Relaxed structures: PdCu

The amount of Hf in PdCu was varied, by putting it in place of one Cu atom in cells of 32, 16 and 8 atoms. In each cell the atoms and the lattice relaxed.

Hf substituting for Cu in PdCu (Pm-3m), 6.25% Hf, relaxed in r2SCAN (VASP):
{"group": "Fm-3m", "cell": {"a": 12.005}, "sites": [["Cu", "4a", 0, 0, 0], ["Cu", "8c", 0.25, 0.25, 0.25], ["Cu", "24d", 0, 0.25, 0.25], ["Cu", "24e", 0, 0, 0.2488], ["Hf", "4b", 0, 0, 0.5], ["Pd", "32f", 0.125, 0.125, 0.125], ["Pd", "32f", 0.1269, 0.1269, 0.3731]]}

Hf substituting for Cu in PdCu (Pm-3m), 6.25% Hf, relaxed in PBEsol (VASP):
{"group": "Fm-3m", "cell": {"a": 11.923}, "sites": [["Cu", "4a", 0, 0, 0], ["Cu", "8c", 0.25, 0.25, 0.25], ["Cu", "24d", 0, 0.25, 0.25], ["Cu", "24e", 0, 0, 0.2491], ["Hf", "4b", 0, 0, 0.5], ["Pd", "32f", 0.1249, 0.1249, 0.1249], ["Pd", "32f", 0.1273, 0.1273, 0.3727]]}

Hf substituting for Cu in PdCu (Pm-3m), 6.25% Hf, relaxed in vdW-DF3-opt1 (Quantum ESPRESSO):
{"group": "Fm-3m", "cell": {"a": 11.957}, "sites": [["Cu", "4a", 0, 0, 0], ["Cu", "8c", 0.25, 0.25, 0.25], ["Cu", "24d", 0, 0.25, 0.25], ["Cu", "24e", 0, 0, 0.2491], ["Hf", "4b", 0, 0, 0.5], ["Pd", "32f", 0.1249, 0.1249, 0.1249], ["Pd", "32f", 0.1272, 0.1272, 0.3728]]}

Hf substituting for Cu in PdCu (Pm-3m), 12.5% Hf, relaxed in r2SCAN (VASP):
{"group": "Pm-3m", "cell": {"a": 6.039}, "sites": [["Cu", "1b", 0.5, 0.5, 0.5], ["Cu", "3c", 0, 0.5, 0.5], ["Cu", "3d", 0, 0, 0.5], ["Hf", "1a", 0, 0, 0], ["Pd", "8g", 0.2541, 0.2541, 0.2541]]}

Hf substituting for Cu in PdCu (Pm-3m), 12.5% Hf, relaxed in PBEsol (VASP):
{"group": "Pm-3m", "cell": {"a": 5.998}, "sites": [["Cu", "1b", 0.5, 0.5, 0.5], ["Cu", "3c", 0, 0.5, 0.5], ["Cu", "3d", 0, 0, 0.5], ["Hf", "1a", 0, 0, 0], ["Pd", "8g", 0.2545, 0.2545, 0.2545]]}

Hf substituting for Cu in PdCu (Pm-3m), 12.5% Hf, relaxed in vdW-DF3-opt1 (Quantum ESPRESSO):
{"group": "Pm-3m", "cell": {"a": 6.015}, "sites": [["Cu", "1b", 0.5, 0.5, 0.5], ["Cu", "3c", 0, 0.5, 0.5], ["Cu", "3d", 0, 0, 0.5], ["Hf", "1a", 0, 0, 0], ["Pd", "8g", 0.2544, 0.2544, 0.2544]]}

Hf substituting for Cu in PdCu (Pm-3m), 25% Hf, relaxed in r2SCAN (VASP):
{"group": "Im-3m", "cell": {"a": 6.123}, "sites": [["Cu", "6b", 0, 0, 0.5], ["Hf", "2a", 0, 0, 0], ["Pd", "8c", 0.25, 0.25, 0.25]]}

Hf substituting for Cu in PdCu (Pm-3m), 25% Hf, relaxed in PBEsol (VASP):
{"group": "Im-3m", "cell": {"a": 6.083}, "sites": [["Cu", "6b", 0, 0, 0.5], ["Hf", "2a", 0, 0, 0], ["Pd", "8c", 0.25, 0.25, 0.25]]}

Hf substituting for Cu in PdCu (Pm-3m), 25% Hf, relaxed in vdW-DF3-opt1 (Quantum ESPRESSO):
{"group": "Im-3m", "cell": {"a": 6.098}, "sites": [["Cu", "6b", 0, 0, 0.5], ["Hf", "2a", 0, 0, 0], ["Pd", "8c", 0.25, 0.25, 0.25]]}

Hf substituting for Cu in PdCu (Pm-3m), 25% Hf, relaxed in rSCAN (VASP):
{"group": "Im-3m", "cell": {"a": 6.119}, "sites": [["Cu", "6b", 0, 0, 0.5], ["Hf", "2a", 0, 0, 0], ["Pd", "8c", 0.25, 0.25, 0.25]]}
